Relaxed structures: BiScSTe2

Biaxial strain was applied to a sheet of BiScSTe2 in its plane. Positive strain is tensile. Only the atoms relaxed in the strained cells.

A sheet of BiScSTe2, relaxed in PBE (GPAW):
5
Lattice="4.1151 0 0 -2.0575 3.5638 0 0 0 19.9469" pbc="T T F"
Te 0 2.376 6.554
Bi 2.058 1.188 8.402
S 0 0 10.311
Sc 0 2.376 11.818
Te 2.058 1.188 13.398

A sheet of BiScSTe2, +1% biaxial strain in its plane, relaxed in r2SCAN (VASP):
5
Lattice="4.1587 0 0 -2.0794 3.6016 0 0 0 19.9469" pbc="T T F"
Te 0 2.401 6.609
Bi 2.079 1.201 8.417
S 0 0 10.294
Sc 0 2.401 11.81
Te 2.079 1.201 13.353

A sheet of BiScSTe2, +1% biaxial strain in its plane, relaxed in PBEsol (Quantum ESPRESSO):
5
Lattice="4.0871 0 0 -2.0436 3.5396 0 0 0 19.9469" pbc="T T F"
Te 0 2.36 6.617
Bi 2.044 1.18 8.447
S 0 0 10.311
Sc 0 2.36 11.774
Te 2.044 1.18 13.334

A sheet of BiScSTe2, +1% biaxial strain in its plane, relaxed in PBE (GPAW):
5
Lattice="4.1562 0 0 -2.0781 3.5994 0 0 0 19.9469" pbc="T T F"
Te 0 2.4 6.587
Bi 2.078 1.2 8.416
S 0 0 10.309
Sc 0 2.4 11.807
Te 2.078 1.2 13.363

A sheet of BiScSTe2, +2% biaxial strain in its plane, relaxed in r2SCAN (VASP):
5
Lattice="4.1999 0 0 -2.0999 3.6372 0 0 0 19.9469" pbc="T T F"
Te 0 2.425 6.645
Bi 2.1 1.212 8.434
S 0 0 10.292
Sc 0 2.425 11.796
Te 2.1 1.212 13.315

A sheet of BiScSTe2, +2% biaxial strain in its plane, relaxed in PBEsol (Quantum ESPRESSO):
5
Lattice="4.1276 0 0 -2.0638 3.5746 0 0 0 19.9469" pbc="T T F"
Te 0 2.383 6.652
Bi 2.064 1.192 8.463
S 0 0 10.309
Sc 0 2.383 11.761
Te 2.064 1.192 13.297

A sheet of BiScSTe2, +2% biaxial strain in its plane, relaxed in PBE (GPAW):
5
Lattice="4.1974 0 0 -2.0987 3.635 0 0 0 19.9469" pbc="T T F"
Te 0 2.423 6.622
Bi 2.099 1.212 8.431
S 0 0 10.308
Sc 0 2.423 11.795
Te 2.099 1.212 13.327

A sheet of BiScSTe2, +3% biaxial strain in its plane, relaxed in r2SCAN (VASP):
5
Lattice="4.2411 0 0 -2.1205 3.6729 0 0 0 19.9469" pbc="T T F"
Te 0 2.449 6.678
Bi 2.121 1.224 8.447
S 0 0 10.29
Sc 0 2.449 11.786
Te 2.121 1.224 13.281

A sheet of BiScSTe2, +3% biaxial strain in its plane, relaxed in PBEsol (Quantum ESPRESSO):
5
Lattice="4.1681 0 0 -2.084 3.6097 0 0 0 19.9469" pbc="T T F"
Te 0 2.406 6.689
Bi 2.084 1.203 8.48
S 0 0 10.308
Sc 0 2.406 11.747
Te 2.084 1.203 13.259

A sheet of BiScSTe2, +3% biaxial strain in its plane, relaxed in PBE (GPAW):
5
Lattice="4.2385 0 0 -2.1193 3.6707 0 0 0 19.9469" pbc="T T F"
Te 0 2.447 6.657
Bi 2.119 1.224 8.447
S 0 0 10.307
Sc 0 2.447 11.782
Te 2.119 1.224 13.29
